Relaxed structures: MgCd4S2Se3

Biaxial strain was applied to MgCd4S2Se3 in the (001) plane. Positive strain is tensile. Indices refer to the conventional cell of the ordered crystal (Imm2). On the tetragonal axes of the simpler crystal in which Mg and Cd aren't told apart, (001) is of the type {001}. The atoms and the rest of the lattice relaxed, so that the only stress is the imposed one.

MgCd4S2Se3 (Imm2), relaxed in PBEsol:
{"group": "Imm2", "cell": {"a": 4.213, "b": 4.216, "c": 29.575}, "sites": [["Cd", "2b", 0, 0.5, 0.0063], ["Cd", "2b", 0, 0.5, 0.1997], ["Cd", "2b", 0, 0.5, 0.4007], ["Cd", "2b", 0, 0.5, 0.7952], ["Mg", "2b", 0, 0.5, 0.5978], ["S", "2a", 0, 0, 0.0542], ["S", "2a", 0, 0, 0.2475], ["Se", "2a", 0, 0, 0.4535], ["Se", "2a", 0, 0, 0.647], ["Se", "2a", 0, 0, 0.848]]}

MgCd4S2Se3 (Imm2), -3% biaxial strain in the (001) plane, relaxed in r2SCAN:
{"group": "Imm2", "cell": {"a": 4.112, "b": 4.12, "c": 31.112}, "sites": [["Cd", "2a", 0, 0, 0.0062], ["Cd", "2a", 0, 0, 0.1993], ["Cd", "2a", 0, 0, 0.4008], ["Cd", "2a", 0, 0, 0.7955], ["Mg", "2a", 0, 0, 0.5981], ["S", "2b", 0, 0.5, 0.0545], ["S", "2b", 0, 0.5, 0.2474], ["Se", "2b", 0, 0.5, 0.4535], ["Se", "2b", 0, 0.5, 0.6465], ["Se", "2b", 0, 0.5, 0.8481]]}

MgCd4S2Se3 (Imm2), -3% biaxial strain in the (001) plane, relaxed in PBEsol:
{"group": "Imm2", "cell": {"a": 4.087, "b": 4.089, "c": 30.853}, "sites": [["Cd", "2a", 0, 0, 0.0058], ["Cd", "2a", 0, 0, 0.1998], ["Cd", "2a", 0, 0, 0.4007], ["Cd", "2a", 0, 0, 0.7955], ["Mg", "2a", 0, 0, 0.598], ["S", "2b", 0, 0.5, 0.0539], ["S", "2b", 0, 0.5, 0.2477], ["Se", "2b", 0, 0.5, 0.4532], ["Se", "2b", 0, 0.5, 0.6473], ["Se", "2b", 0, 0.5, 0.8481]]}

MgCd4S2Se3 (Imm2), -1.5% biaxial strain in the (001) plane, relaxed in r2SCAN:
{"group": "Imm2", "cell": {"a": 4.175, "b": 4.183, "c": 30.485}, "sites": [["Cd", "2a", 0, 0, 0.0064], ["Cd", "2a", 0, 0, 0.1993], ["Cd", "2a", 0, 0, 0.4009], ["Cd", "2a", 0, 0, 0.7953], ["Mg", "2a", 0, 0, 0.598], ["S", "2b", 0, 0.5, 0.0547], ["S", "2b", 0, 0.5, 0.2473], ["Se", "2b", 0, 0.5, 0.4536], ["Se", "2b", 0, 0.5, 0.6464], ["Se", "2b", 0, 0.5, 0.8481]]}

MgCd4S2Se3 (Imm2), -1.5% biaxial strain in the (001) plane, relaxed in PBEsol:
{"group": "Imm2", "cell": {"a": 4.15, "b": 4.153, "c": 30.225}, "sites": [["Cd", "2a", 0, 0, 0.006], ["Cd", "2a", 0, 0, 0.1998], ["Cd", "2a", 0, 0, 0.4007], ["Cd", "2a", 0, 0, 0.7954], ["Mg", "2a", 0, 0, 0.5979], ["S", "2b", 0, 0.5, 0.054], ["S", "2b", 0, 0.5, 0.2476], ["Se", "2b", 0, 0.5, 0.4534], ["Se", "2b", 0, 0.5, 0.6471], ["Se", "2b", 0, 0.5, 0.8481]]}

MgCd4S2Se3 (Imm2), +1.5% biaxial strain in the (001) plane, relaxed in r2SCAN:
{"group": "Imm2", "cell": {"a": 4.302, "b": 4.311, "c": 29.154}, "sites": [["Cd", "2b", 0, 0.5, 0.007], ["Cd", "2b", 0, 0.5, 0.1992], ["Cd", "2b", 0, 0.5, 0.4009], ["Cd", "2b", 0, 0.5, 0.7949], ["Mg", "2b", 0, 0.5, 0.5978], ["S", "2a", 0, 0, 0.0551], ["S", "2a", 0, 0, 0.2471], ["Se", "2a", 0, 0, 0.454], ["Se", "2a", 0, 0, 0.6461], ["Se", "2a", 0, 0, 0.8479]]}

MgCd4S2Se3 (Imm2), +1.5% biaxial strain in the (001) plane, relaxed in PBEsol:
{"group": "Imm2", "cell": {"a": 4.276, "b": 4.279, "c": 28.898}, "sites": [["Cd", "2b", 0, 0.5, 0.0066], ["Cd", "2b", 0, 0.5, 0.1996], ["Cd", "2b", 0, 0.5, 0.4008], ["Cd", "2b", 0, 0.5, 0.795], ["Mg", "2b", 0, 0.5, 0.5977], ["S", "2a", 0, 0, 0.0545], ["S", "2a", 0, 0, 0.2474], ["Se", "2a", 0, 0, 0.4537], ["Se", "2a", 0, 0, 0.6468], ["Se", "2a", 0, 0, 0.8479]]}

MgCd4S2Se3 (Imm2), +3% biaxial strain in the (001) plane, relaxed in r2SCAN:
{"group": "Imm2", "cell": {"a": 4.366, "b": 4.375, "c": 28.442}, "sites": [["Cd", "2a", 0, 0, 0.0074], ["Cd", "2a", 0, 0, 0.199], ["Cd", "2a", 0, 0, 0.401], ["Cd", "2a", 0, 0, 0.7947], ["Mg", "2a", 0, 0, 0.5977], ["S", "2b", 0, 0.5, 0.0554], ["S", "2b", 0, 0.5, 0.2469], ["Se", "2b", 0, 0.5, 0.4542], ["Se", "2b", 0, 0.5, 0.6459], ["Se", "2b", 0, 0.5, 0.8478]]}

MgCd4S2Se3 (Imm2), +3% biaxial strain in the (001) plane, relaxed in PBEsol:
{"group": "Imm2", "cell": {"a": 4.339, "b": 4.342, "c": 28.191}, "sites": [["Cd", "2a", 0, 0, 0.007], ["Cd", "2a", 0, 0, 0.1995], ["Cd", "2a", 0, 0, 0.4008], ["Cd", "2a", 0, 0, 0.7947], ["Mg", "2a", 0, 0, 0.5975], ["S", "2b", 0, 0.5, 0.0547], ["S", "2b", 0, 0.5, 0.2472], ["Se", "2b", 0, 0.5, 0.454], ["Se", "2b", 0, 0.5, 0.6466], ["Se", "2b", 0, 0.5, 0.8478]]}

MgCd4S2Se3 (Imm2), +3% biaxial strain in the (001) plane, other dimensions held, relaxed in r2SCAN:
{"group": "Imm2", "cell": {"a": 4.366, "b": 4.375, "c": 29.836}, "sites": [["Cd", "2b", 0, 0.5, 0.0065], ["Cd", "2b", 0, 0.5, 0.1993], ["Cd", "2b", 0, 0.5, 0.4008], ["Cd", "2b", 0, 0.5, 0.7951], ["Mg", "2b", 0, 0.5, 0.5979], ["S", "2a", 0, 0, 0.0547], ["S", "2a", 0, 0, 0.2473], ["Se", "2a", 0, 0, 0.4537], ["Se", "2a", 0, 0, 0.6465], ["Se", "2a", 0, 0, 0.8479]]}

MgCd4S2Se3 (Imm2), +3% biaxial strain in the (001) plane, other dimensions held, relaxed in PBEsol:
{"group": "Imm2", "cell": {"a": 4.339, "b": 4.342, "c": 29.575}, "sites": [["Cd", "2a", 0, 0, 0.0061], ["Cd", "2a", 0, 0, 0.1999], ["Cd", "2a", 0, 0, 0.4006], ["Cd", "2a", 0, 0, 0.7952], ["Mg", "2a", 0, 0, 0.5978], ["S", "2b", 0, 0.5, 0.054], ["S", "2b", 0, 0.5, 0.2477], ["Se", "2b", 0, 0.5, 0.4535], ["Se", "2b", 0, 0.5, 0.6473], ["Se", "2b", 0, 0.5, 0.848]]}
